Tetragonal IrCuAl4 from first principles

The starting structure is that of Al2Cu (I4/mcm), with 1/2 of the Cu replaced by Ir in one ordered arrangement.

PBEsol: plane-wave DFT (our DFT code), gave the structure
HSE06: hybrid DFT (our DFT code), relaxed for itself
PET-MAD-S 1.6: machine-learned potential, relaxed for itself
r2SCAN: meta-GGA DFT (our DFT code), relaxed for itself

Computing times, on virtual CPUs of a shared AMD EPYC server
Method | k-points | One run
PBEsol (our DFT code) | 6×6×6 | 27 s on 1 CPU
OFR2 (VASP) | 6×6×6 | not given
r2SCAN (our DFT code) | 6×6×6 | 23 s on 1 CPU
HSE06 (our DFT code) | 6×6×6 | 48 s on 6 CPUs
PET-MAD-S 1.6 | n/a | under 1 s on 1 CPU
One run is the wall time to compute the 12-atom cell from scratch, at fixed geometry with those k-points, plus any analysis of its bands, orbitals and charges, which differs between methods.

HSE06 tends to make a metal's bands too wide and its moments too large, so a GGA is often nearer to measurement. The density of states is a broadened average over interpolated bands, and can be 20% or more from the value at the Fermi level itself.

The crystal is tetragonal, P4/mcc (No. 124), with a = 5.864 Å, c = 5.360 Å. Its sites are Al 8m (0.173, 0.328, 0); Cu 2a (0, 0, 1/4); Ir 2c (1/2, 1/2, 1/4).

Property | PBEsol | HSE06 | PET-MAD-S 1.6 | r2SCAN
Formation energy (eV/atom) | −0.349 | −0.413 | −0.388 | −0.365
Volume per atom (Å³) | 15.36 | 15.66 | 15.54 | 15.49
Bulk modulus (GPa) | 115 | n/a | n/a | n/a
Density of states within 0.4 eV of E_F (states/eV per atom) | 0.41 | 0.32 | n/a | 0.36
Shear modulus (GPa) | 20 | n/a | n/a | n/a
Highest phonon at Γ (cm⁻¹) | 353 | 368 | 390 | 378

It has no band gap in PBEsol. It has none in HSE06 either.

At 0 K, PBEsol finds an imaginary vibration in a supercell of 96 atoms, which may only come from too few k-points, though PBEsol in the program Quantum ESPRESSO finds no imaginary vibration at the zone centre.